Cubic MgSnAl4O8 from first principles

MgSnAl4O8 was modelled from MgZnAl4O8 (F-43m; itself made from ZnAl2O4 by substitution) by replacing Zn by Sn.

PBE: plane-wave DFT (VASP), gave the structure
mBJ: DFT with a model potential (VASP), at the PBE geometry
SevenNet-l3i5: machine-learned potential, relaxed for itself

Computing times, on virtual CPUs of a shared server
Method | k-points | One run
PBE (VASP) | 7×7×7 | 2.3 min on 1 CPU
mBJ (VASP) | 7×7×7 | 3.6 min on 1 CPU
SevenNet-l3i5 | n/a | under 1 s on 1 CPU
One run is the wall time to compute the 14-atom cell from scratch, at fixed geometry with those k-points, plus any analysis of its bands, orbitals and charges, which differs between methods.

In PBE, the conduction edge lies off the points of symmetry and was only roughly located, which at times puts the electron mass 10% or more off.

Band gap (eV): PBE gives 1.64, mBJ gives 2.50
Formation energy (eV/atom): PBE gives −2.566, SevenNet-l3i5 gives −2.559
Volume per atom (Å³): PBE gives 10.80, SevenNet-l3i5 gives 10.89
Bulk modulus (GPa): SevenNet-l3i5 gives 166
Harmonic-mean electron mass (m_e): PBE gives 2.721

In PBE the gap is indirect; the valence edge is mainly O p and Sn s.

At 0 K, SevenNet-l3i5 finds no imaginary vibration at the zone centre.

data_MgSnAl4O8
_symmetry_space_group_name_H-M 'F-43m'
_symmetry_Int_Tables_number 216
_cell_length_a 8.457
_cell_length_b 8.457
_cell_length_c 8.457
_cell_angle_alpha 90
_cell_angle_beta 90
_cell_angle_gamma 90
loop_
_atom_site_label
_atom_site_fract_x
_atom_site_fract_y
_atom_site_fract_z
O1 0.1023 0.1023 0.1023
O2 0.1399 0.1399 0.6399
Mg1 0 0 0.5
Al1 0.1254 0.1254 0.8746
Sn1 0.25 0.25 0.25

Mg has 4 O at 2.05 Å; Al has 6 O at 1.95 to 1.99 Å; Sn has 4 O at 2.16 Å.